Computed properties of CdLa2VO6 (R-3)

This crystal was built from MgLa2VO6 (R-3) by replacing Mg by Cd.

Method
The geometry is from HSE06 (our DFT code, 420 eV cutoff) under symmetry constraints. Single-point runs followed with PBEsol+SOC (VASP). Values from r2SCAN (our DFT code) follow a separate relaxation.

Computing times, on virtual CPUs of a shared AMD EPYC server
Method | k-points | One run
HSE06 (our DFT code) | 3×3×3 | 77 s on 1 CPU
r2SCAN (our DFT code) | 7×7×7 | 2.2 min on 1 CPU
PBEsol+SOC (VASP) | 7×7×7 | not given
MS-PBEl (VASP) | 7×7×7 | not given
r2SCAN+D3(BJ) (our DFT code) | 7×7×7 | 71 s on 1 CPU
M06-SX (VASP) | 3×3×3 | not given
One run is the wall time to compute the 10-atom cell from scratch, at fixed geometry with those k-points, plus any analysis of its bands, orbitals and charges, which differs between methods. Semilocal runs correct the energies, forces and stresses of HSE06 (our DFT code) and M06-SX (VASP) for a coarse k-mesh, and a single run's time leaves them out.

The HSE06 k-mesh is coarse, which can put its gap about 0.05 eV off. Bulk CdLa2VO6 was computed with parallel spins. At its relaxed geometry under PBEsol, the lower of two antiparallel starts ends about 20 meV per magnetic atom higher, and no other order was tried.

Structure
The crystal is trigonal (R-3). Its primitive cell in POSCAR format:
CdLa2VO6
1.0
2.9046 1.677 4.4786
-2.9046 1.677 4.4786
0 -3.3539 4.4786
O Cd V La
6 1 1 2
Direct
0.2853 0.6333 0.825
0.7147 0.3667 0.175
0.825 0.2853 0.6333
0.175 0.7147 0.3667
0.6333 0.825 0.2853
0.3667 0.175 0.7147
0 0 0
0.5 0.5 0.5
0.2584 0.2584 0.2584
0.7416 0.7416 0.7416

Properties
Property | HSE06 | r2SCAN | PBEsol+SOC
Band gap (eV) | 2.77 | 0.66 | 0.00
Formation energy (eV/atom) | −2.793 | −2.930 | n/a
Spin moment per atom (μB) | 0.10 | 0.10 | 0.10
Volume per atom (Å³) | 13.09 | 13.14 | n/a

The hybrid M06-SX in the program VASP disagrees on the band gap, giving 3.49 eV. The Bethe-Salpeter method HSE06+BSE in the program VASP has no result, as it failed a test of convergence. PBEsol+DMFT in the program w2dynamics has no result, as its self-consistent loop didn't settle.

Stability
At 0 K, HSE06 finds it unstable, with imaginary vibration at the zone centre (down to 373i cm⁻¹), though PBEsol in our DFT code finds no imaginary vibration at the zone centre.